Relaxed structures: Cd2Hg3S2Te3

In Cd2Hg3S2Te3, every Cd atom was replaced by Zn or Pb. Each began in the structure of Cd2Hg3S2Te3, and the atoms and the lattice relaxed within its symmetry.

Cd2Hg3S2Te3 (Cm), relaxed in BEEF-vdW (VASP):
{"group": "Cm", "cell": {"a": 23.723, "b": 4.556, "c": 6.387, "beta": 105.44}, "sites": [["Cd", "2a", 0.1112, 0, 0.135], ["Cd", "2a", 0.2904, 0, 0.2533], ["Hg", "2a", 0.2076, 0.5, 0.6787], ["Hg", "2a", 0.3926, 0.5, 0.9151], ["Hg", "2a", 0.4985, 0, 0.5254], ["S", "2a", 0.2062, 0, 0.4493], ["S", "2a", 0.2946, 0.5, 0.0461], ["Te", "2a", 0.0014, 0, 0.2511], ["Te", "2a", 0.1079, 0.5, 0.8593], ["Te", "2a", 0.3897, 0, 0.6367]]}

Zn2Hg3S2Te3 (Cm), relaxed in r2SCAN (VASP):
{"group": "Cm", "cell": {"a": 22.515, "b": 4.294, "c": 6.105, "beta": 105.44}, "sites": [["Hg", "2a", 0.2073, 0.5, 0.6759], ["Hg", "2a", 0.393, 0.5, 0.9252], ["Hg", "2a", 0.498, 0, 0.5304], ["S", "2a", 0.2054, 0, 0.4243], ["S", "2a", 0.2934, 0.5, 0.0668], ["Te", "2a", 0.0081, 0, 0.2448], ["Te", "2a", 0.1085, 0.5, 0.8781], ["Te", "2a", 0.3839, 0, 0.6195], ["Zn", "2a", 0.1145, 0, 0.1322], ["Zn", "2a", 0.2879, 0, 0.2527]]}

Zn2Hg3S2Te3 (Cm), relaxed in PBEsol (VASP):
{"group": "Cm", "cell": {"a": 22.335, "b": 4.266, "c": 6.052, "beta": 105.49}, "sites": [["Hg", "2a", 0.2073, 0.5, 0.6767], ["Hg", "2a", 0.3918, 0.5, 0.9217], ["Hg", "2a", 0.4988, 0, 0.5283], ["S", "2a", 0.2057, 0, 0.4282], ["S", "2a", 0.2933, 0.5, 0.0668], ["Te", "2a", 0.0075, 0, 0.2424], ["Te", "2a", 0.1085, 0.5, 0.8795], ["Te", "2a", 0.3845, 0, 0.6187], ["Zn", "2a", 0.1146, 0, 0.1347], ["Zn", "2a", 0.2879, 0, 0.253]]}

Zn2Hg3S2Te3 (Cm), relaxed in BEEF-vdW (VASP):
{"group": "Cm", "cell": {"a": 23.012, "b": 4.379, "c": 6.245, "beta": 105.38}, "sites": [["Hg", "2a", 0.2067, 0.5, 0.6801], ["Hg", "2a", 0.3929, 0.5, 0.9237], ["Hg", "2a", 0.4976, 0, 0.5263], ["S", "2a", 0.2055, 0, 0.424], ["S", "2a", 0.2937, 0.5, 0.0685], ["Te", "2a", 0.0087, 0, 0.2426], ["Te", "2a", 0.1078, 0.5, 0.879], ["Te", "2a", 0.3838, 0, 0.6182], ["Zn", "2a", 0.1158, 0, 0.134], ["Zn", "2a", 0.2875, 0, 0.2535]]}

Hg3Pb2S2Te3 (Cm), relaxed in PBEsol (VASP):
{"group": "Cm", "cell": {"a": 21.198, "b": 4.405, "c": 6.789, "beta": 94.13}, "sites": [["Hg", "2a", 0.026, 0.5, 0.5689], ["Hg", "2a", 0.0939, 0, 0.1397], ["Hg", "2a", 0.285, 0, 0.2161], ["Pb", "2a", 0.2349, 0.5, 0.6402], ["Pb", "2a", 0.4155, 0.5, 0.8769], ["S", "2a", 0.1863, 0, 0.4066], ["S", "2a", 0.3045, 0.5, 0.0497], ["Te", "2a", 0.1126, 0.5, 0.8863], ["Te", "2a", 0.3562, 0, 0.621], ["Te", "2a", 0.4852, 0.5, 0.3448]]}

Hg3Pb2S2Te3 (Cm), relaxed in BEEF-vdW (VASP):
{"group": "Cm", "cell": {"a": 23.19, "b": 4.502, "c": 6.929, "beta": 94.46}, "sites": [["Hg", "2a", 0.0395, 0.5, 0.5699], ["Hg", "2a", 0.0937, 0, 0.1363], ["Hg", "2a", 0.2739, 0, 0.2127], ["Pb", "2a", 0.2349, 0.5, 0.6372], ["Pb", "2a", 0.4011, 0.5, 0.8815], ["S", "2a", 0.1857, 0, 0.4151], ["S", "2a", 0.2977, 0.5, 0.0492], ["Te", "2a", 0.1211, 0.5, 0.8899], ["Te", "2a", 0.3578, 0, 0.6071], ["Te", "2a", 0.4945, 0.5, 0.3511]]}

Hg3Pb2S2Te3 (Cm), held on the lattice of Cd2Hg3S2Te3, relaxed in r2SCAN (VASP):
{"group": "Cm", "cell": {"a": 23.213, "b": 4.461, "c": 6.259, "beta": 105.53}, "sites": [["Hg", "2a", 0.1921, 0.5, 0.6906], ["Hg", "2a", 0.3935, 0.5, 0.8513], ["Hg", "2a", 0.4803, 0, 0.4512], ["Pb", "2a", 0.1254, 0, 0.1811], ["Pb", "2a", 0.2694, 0, 0.1457], ["S", "2a", 0.2384, 0, 0.657], ["S", "2a", 0.3301, 0.5, 0.1225], ["Te", "2a", 0.0011, 0, 0.2155], ["Te", "2a", 0.0898, 0.5, 0.8437], ["Te", "2a", 0.3799, 0, 0.5914]]}

Hg3Pb2S2Te3 (Cm), held on the lattice of Cd2Hg3S2Te3, relaxed in PBEsol (VASP):
{"group": "Cm", "cell": {"a": 22.994, "b": 4.419, "c": 6.21, "beta": 105.59}, "sites": [["Hg", "2a", 0.1914, 0.5, 0.6886], ["Hg", "2a", 0.392, 0.5, 0.8513], ["Hg", "2a", 0.4813, 0, 0.4565], ["Pb", "2a", 0.1269, 0, 0.1884], ["Pb", "2a", 0.2678, 0, 0.134], ["S", "2a", 0.2399, 0, 0.6498], ["S", "2a", 0.3324, 0.5, 0.1359], ["Te", "2a", 0.0006, 0, 0.2133], ["Te", "2a", 0.0897, 0.5, 0.8463], ["Te", "2a", 0.378, 0, 0.586]]}

Hg3Pb2S2Te3 (Cm), held on the lattice of Cd2Hg3S2Te3, relaxed in BEEF-vdW (VASP):
{"group": "Cm", "cell": {"a": 23.724, "b": 4.556, "c": 6.387, "beta": 105.43}, "sites": [["Hg", "2a", 0.1901, 0.5, 0.6881], ["Hg", "2a", 0.3952, 0.5, 0.8559], ["Hg", "2a", 0.4781, 0, 0.45], ["Pb", "2a", 0.1262, 0, 0.1809], ["Pb", "2a", 0.2702, 0, 0.1332], ["S", "2a", 0.2376, 0, 0.6498], ["S", "2a", 0.3317, 0.5, 0.13], ["Te", "2a", 0.0029, 0, 0.2202], ["Te", "2a", 0.0896, 0.5, 0.8485], ["Te", "2a", 0.3784, 0, 0.5934]]}
